Relaxed structures: MgV4O8

One point defect at a time was put into MgV4O8: O vacancy (site 5 of 8); Mg-on-V antisite (site 4 of 4). The perfect cell has 26 atoms. Its lattice was held, and the atoms relaxed.

MgV4O8 (Pm), spin-polarized, relaxed in r2SCAN:
{"group": "Pm", "cell": {"a": 5.061, "b": 2.908, "c": 9.163, "beta": 92.45}, "sites": [["Mg", "1a", 0.9969, 0, 0.9897], ["O", "1a", 0.2585, 0, 0.5555], ["O", "1a", 0.3672, 0, 0.0502], ["O", "1a", 0.677, 0, 0.8276], ["O", "1a", 0.9453, 0, 0.3252], ["O", "1b", 0.1352, 0.5, 0.8268], ["O", "1b", 0.449, 0.5, 0.3081], ["O", "1b", 0.7862, 0.5, 0.0813], ["O", "1b", 0.843, 0.5, 0.5763], ["V", "1a", 0.6293, 0, 0.2228], ["V", "1a", 0.9623, 0, 0.686], ["V", "1b", 0.1488, 0.5, 0.4305], ["V", "1b", 0.4939, 0.5, 0.9207]]}

MgV4O8 (Pm), spin-polarized, relaxed in PBEsol:
{"group": "Pm", "cell": {"a": 5.077, "b": 2.865, "c": 9.158, "beta": 91.99}, "sites": [["Mg", "1a", 0.9975, 0, 0.988], ["O", "1a", 0.2548, 0, 0.5557], ["O", "1a", 0.3667, 0, 0.0504], ["O", "1a", 0.6816, 0, 0.8275], ["O", "1a", 0.9451, 0, 0.3276], ["O", "1b", 0.1407, 0.5, 0.8271], ["O", "1b", 0.4464, 0.5, 0.3121], ["O", "1b", 0.7839, 0.5, 0.0819], ["O", "1b", 0.8445, 0.5, 0.577], ["V", "1a", 0.627, 0, 0.221], ["V", "1a", 0.9679, 0, 0.6855], ["V", "1b", 0.1451, 0.5, 0.4268], ["V", "1b", 0.4915, 0.5, 0.9202]]}

A neutral O vacancy (site 5 of 8) in MgV4O8 (Pm), 26-atom cell, spin-polarized, relaxed in r2SCAN:
25
Lattice="0 -5.8166 0 5.059 -2.9083 0.132 0.1527 2.9083 9.162" pbc="T T T"
O 3.221 -5.839 0.497
O 3.221 -2.886 0.497
O 1.105 -4.362 0.761
O 1.094 -1.454 0.812
V 1.943 -5.817 2.083
V 1.943 -2.908 2.083
O 2.865 -4.362 2.889
O 2.869 -1.454 2.889
O 0.353 -2.898 2.995
O 0.353 -0.01 2.995
V 4.37 -4.362 4.049
V 4.4 -1.454 3.995
O 3.854 -5.832 5.181
O 3.854 -2.892 5.181
O 0.955 -4.362 5.263
O 0.813 -1.454 5.475
V 0.29 -2.993 6.254
V 0.29 0.085 6.254
O 1.666 -2.909 7.632
O 1.666 0.001 7.632
O 4.474 -1.454 7.674
V 2.649 -4.362 8.518
V 2.691 -1.454 8.463
Mg 0.182 -2.936 9.126
Mg 0.182 0.028 9.126

A neutral O vacancy (site 5 of 8) in MgV4O8 (Pm), 26-atom cell, spin-polarized, relaxed in PBEsol:
25
Lattice="0 -5.7292 0 5.0762 -2.8646 0.1116 0.1165 2.8646 9.1569" pbc="T T T"
O 3.218 -5.734 0.49
O 3.218 -2.859 0.49
O 1.103 -4.297 0.77
O 1.111 -1.432 0.789
V 1.94 -5.733 2.059
V 1.94 -2.861 2.059
O 2.863 -4.297 2.916
O 2.885 -1.432 2.907
O 0.332 -2.845 3.014
O 0.332 -0.019 3.014
V 4.376 -4.297 4.018
V 4.43 -1.432 3.963
O 3.854 -5.741 5.183
O 0.937 -4.297 5.247
O 3.854 -2.853 5.183
O 0.776 -1.432 5.482
V 0.236 -2.959 6.26
V 0.236 0.094 6.26
O 1.656 -2.847 7.607
O 1.656 -0.017 7.607
O 4.461 -1.432 7.663
V 2.652 -4.297 8.466
V 2.678 -1.432 8.462
Mg 0.132 -2.88 9.077
Mg 0.132 0.015 9.077

A neutral Mg-on-V antisite (site 4 of 4) in MgV4O8 (Pm), 26-atom cell, spin-polarized, relaxed in r2SCAN:
26
Lattice="0 -5.8166 0 5.059 -2.9083 0.132 0.1527 2.9083 9.162" pbc="T T T"
O 3.143 -5.79 0.538
O 3.182 -2.947 0.555
O 1.061 -4.39 0.833
O 1.027 -1.464 0.851
V 1.896 -5.892 2.043
V 1.923 -2.856 2.053
O 2.8 -4.372 2.914
O 2.886 -1.456 2.948
O 0.31 -2.9 3.017
O 0.306 -0.034 3.038
V 4.307 -4.364 3.986
V 4.423 -1.458 4.071
O 3.902 -5.749 5.201
O 3.865 -2.935 5.213
O 0.987 -1.402 5.265
O 0.831 -4.293 5.434
V 0.422 -2.678 6.217
V 0.176 0.057 6.404
O 4.523 -4.416 7.623
O 1.683 -2.852 7.603
O 1.671 -0.141 7.678
O 4.418 -1.511 7.808
Mg 2.678 -4.379 8.433
V 2.685 -1.434 8.543
Mg 5.197 -5.839 9.15
Mg 5.172 -2.928 9.285

A neutral Mg-on-V antisite (site 4 of 4) in MgV4O8 (Pm), 26-atom cell, spin-polarized, relaxed in PBEsol:
26
Lattice="0 -5.7292 0 5.0762 -2.8646 0.1116 0.1165 2.8646 9.1569" pbc="T T T"
O 3.154 -5.705 0.533
O 3.186 -2.926 0.546
O 1.081 -4.316 0.831
O 1.026 -1.449 0.849
V 1.908 -5.792 2.04
V 1.927 -2.815 2.047
O 2.824 -4.301 2.903
O 2.891 -1.434 2.931
O 0.328 -2.862 3.038
O 0.325 -0.003 3.039
V 4.353 -4.301 3.981
V 4.429 -1.438 4.049
O 3.875 -5.693 5.184
O 3.859 -2.89 5.183
O 0.933 -1.352 5.258
O 0.813 -4.23 5.422
V 0.342 -2.654 6.236
V 0.171 0.045 6.394
O 4.493 -4.329 7.621
O 1.638 -2.801 7.608
O 1.642 -0.144 7.625
O 4.386 -1.475 7.742
Mg 2.642 -4.315 8.42
V 2.657 -1.421 8.513
Mg 5.17 -5.751 9.144
Mg 5.144 -2.892 9.243
